Relaxed structures: Pb3SnTi2O9

Biaxial strain was applied to Pb3SnTi2O9 in the (001) plane. Positive strain is tensile. The atoms and the rest of the lattice relaxed, so that the only stress is the imposed one.

Pb3SnTi2O9 (P4mm), -0.5% biaxial strain in the (001) plane, relaxed in PBEsol (VASP):
{"group": "P4mm", "cell": {"a": 3.923, "c": 12.607}, "sites": [["O", "1b", 0.5, 0.5, 0.0049], ["O", "1b", 0.5, 0.5, 0.3289], ["O", "1b", 0.5, 0.5, 0.6824], ["O", "2c", 0, 0.5, 0.1642], ["O", "2c", 0, 0.5, 0.4854], ["O", "2c", 0, 0.5, 0.8421], ["Pb", "1a", 0, 0, 0.0381], ["Pb", "1a", 0, 0, 0.3589], ["Pb", "1a", 0, 0, 0.7178], ["Sn", "1b", 0.5, 0.5, 0.5251], ["Ti", "1b", 0.5, 0.5, 0.1875], ["Ti", "1b", 0.5, 0.5, 0.8633]]}

Pb3SnTi2O9 (P4mm), -1% biaxial strain in the (001) plane, relaxed in PBEsol (VASP):
{"group": "P4mm", "cell": {"a": 3.903, "c": 12.827}, "sites": [["O", "1b", 0.5, 0.5, 0.0037], ["O", "1b", 0.5, 0.5, 0.3267], ["O", "1b", 0.5, 0.5, 0.6814], ["O", "2c", 0, 0.5, 0.1631], ["O", "2c", 0, 0.5, 0.4844], ["O", "2c", 0, 0.5, 0.8416], ["Pb", "1a", 0, 0, 0.0397], ["Pb", "1a", 0, 0, 0.36], ["Pb", "1a", 0, 0, 0.7195], ["Sn", "1b", 0.5, 0.5, 0.5274], ["Ti", "1b", 0.5, 0.5, 0.1883], ["Ti", "1b", 0.5, 0.5, 0.8652]]}

Pb3SnTi2O9 (P4mm), -1.5% biaxial strain in the (001) plane, other dimensions held, relaxed in PBEsol (VASP):
{"group": "P4mm", "cell": {"a": 3.884, "c": 12.432}, "sites": [["O", "1b", 0.5, 0.5, 0.0066], ["O", "1b", 0.5, 0.5, 0.3314], ["O", "1b", 0.5, 0.5, 0.6841], ["O", "2c", 0, 0.5, 0.165], ["O", "2c", 0, 0.5, 0.4868], ["O", "2c", 0, 0.5, 0.8423], ["Pb", "1a", 0, 0, 0.0351], ["Pb", "1a", 0, 0, 0.3566], ["Pb", "1a", 0, 0, 0.7142], ["Sn", "1b", 0.5, 0.5, 0.5245], ["Ti", "1b", 0.5, 0.5, 0.1872], ["Ti", "1b", 0.5, 0.5, 0.8622]]}
